Crystal record: Ga4AlAsPSb3 (P1)

This crystal was derived from Ga4AlAs2Sb3 (Cm; itself made from GaSb by substitution) by replacing 50% of the As by P in an ordered pattern.

How was it computed?
Structure relaxed by PBE in our DFT code. Also run on that structure: the hybrid HSE06@PBE (GPAW).

Computing times, on virtual CPUs of a shared Intel Xeon (Granite Rapids) server
Method | k-points | One run
PBE (our DFT code) | 3×3×3 | 5.2 min on 2 CPUs
r2SCAN (our DFT code) | 3×3×3 | 1.8 min on 2 CPUs
HSE06@PBE (GPAW) | 2×2×2 | not given
One run is the wall time to compute the 20-atom cell from scratch, at fixed geometry with those k-points, plus any analysis of its bands, orbitals and charges, which differs between methods.

The formation energy's elemental references include orthorhombic P.

Where are the atoms?
The crystal is triclinic (P1). Its primitive cell in extended XYZ format, in Å:
20
Lattice="-6.9889 2.1163 0.0091 -0.0017 8.4597 0.0002 -1.8939 -2.1148 -9.0026" pbc="T T T"
Al -3.304 6.28 -1.982
Al -3.282 2.179 -1.973
Ga -0.095 8.449 0
Ga -0.051 4.241 -0.009
Ga -6.247 8.509 -3.752
Ga -6.211 4.183 -3.722
Ga -2.34 0.011 -5.233
Ga -2.463 4.219 -5.201
Ga -5.803 2.103 -7.016
Ga -5.778 6.358 -7.093
As -3.802 8.47 -3.178
As -6.946 6.338 -4.896
P -3.834 4.22 -3.191
P -6.917 2.125 -4.892
Sb -0.679 6.342 -1.488
Sb -0.662 2.118 -1.466
Sb -3.147 6.354 -6.615
Sb -3.155 2.107 -6.637
Sb -6.367 0.021 -8.56
Sb -6.334 4.211 -8.543

What does the calculation predict?
Method | Band gap (eV) | Formation energy (eV/atom) | Volume per atom (Å³)
PBE | 0.20 | −0.232 | 26.62
HSE06@PBE | 0.86 | n/a | n/a

The PBE gap is so narrow that the bands may be crossed or inverted.

What is known of its stability?
At 0 K, the machine-learned potential PET-MAD-S 1.6+D3(BJ) finds no imaginary vibration in a supercell of 80 atoms.